Relaxed structures: TiTaRu2

In TiTaRu2, every Ru atom was replaced by Co or Mo. Each began in the structure of TiTaRu2, and the atoms and the lattice relaxed within its symmetry.

TiTaRu2 (P4/mmm), relaxed in PBE (VASP):
{"group": "P4/mmm", "cell": {"a": 3.104, "c": 6.338}, "sites": [["Ru", "2h", 0.5, 0.5, 0.2589], ["Ta", "1a", 0, 0, 0], ["Ti", "1b", 0, 0, 0.5]]}

TiTaMo2 (P4/mmm), relaxed in PBE (VASP):
{"group": "P4/mmm", "cell": {"a": 3.204, "c": 6.389}, "sites": [["Mo", "2h", 0.5, 0.5, 0.2514], ["Ta", "1a", 0, 0, 0], ["Ti", "1b", 0, 0, 0.5]]}

TiTaMo2 (P4/mmm), held on the lattice of TiTaRu2, relaxed in PBE (VASP):
{"group": "P4/mmm", "cell": {"a": 3.104, "c": 6.338}, "sites": [["Mo", "2h", 0.5, 0.5, 0.2536], ["Ta", "1a", 0, 0, 0], ["Ti", "1b", 0, 0, 0.5]]}
